Hexagonal Co6ZrPtGe5 from first principles

This crystal was derived from Co6ZrSiGe5 (P-6m2; itself made from ZrCo6Ge6 by substitution) by replacing Si by Pt.

Method
Structure relaxed by PBEsol in the program GPAW. Relaxed separately: the machine-learned potential PET-OMat-S.

Computing times, on virtual CPUs of a shared server
Method | k-points | One run
PBEsol (GPAW) | 7×7×4 | 2.4 min on 8 CPUs
r2SCAN (VASP) | 7×7×4 | not given
PET-OMat-S | n/a | under 1 s on 1 CPU
One run is the wall time to compute the 13-atom cell from scratch, at fixed geometry with those k-points, plus any analysis of its bands, orbitals and charges, which differs between methods.

A machine-learned potential finds that this structure, once disturbed, distorts and gains at least 8 meV per atom. The properties listed below are for a state with no moment on Co.

Structure
The crystal is hexagonal (P-6m2). Its primitive cell in POSCAR format:
Co6ZrPtGe5
1.0
4.2866 2.4749 0
-4.2866 2.4749 0
0 0 7.9377
Pt Co Ge Zr
1 6 5 1
Direct
0 0 0.5
0.666 0.833 0.7618
0.167 0.334 0.2382
0.167 0.833 0.2382
0.666 0.833 0.2382
0.167 0.334 0.7618
0.167 0.833 0.7618
0.3333 0.6667 0.5
0.6667 0.3333 0.3404
0.6667 0.3333 0.6596
0 0 0
0.3333 0.6667 0
0.6667 0.3333 0

Properties
Formation energy (eV/atom): PBEsol gives −0.314, PET-OMat-S gives −0.251
Volume per atom (Å³): PBEsol gives 12.96, PET-OMat-S gives 13.43

It has no band gap in PBEsol.

Stability
At 0 K, PET-OMat-S finds it unstable, with imaginary vibration at the zone centre (down to 95i cm⁻¹).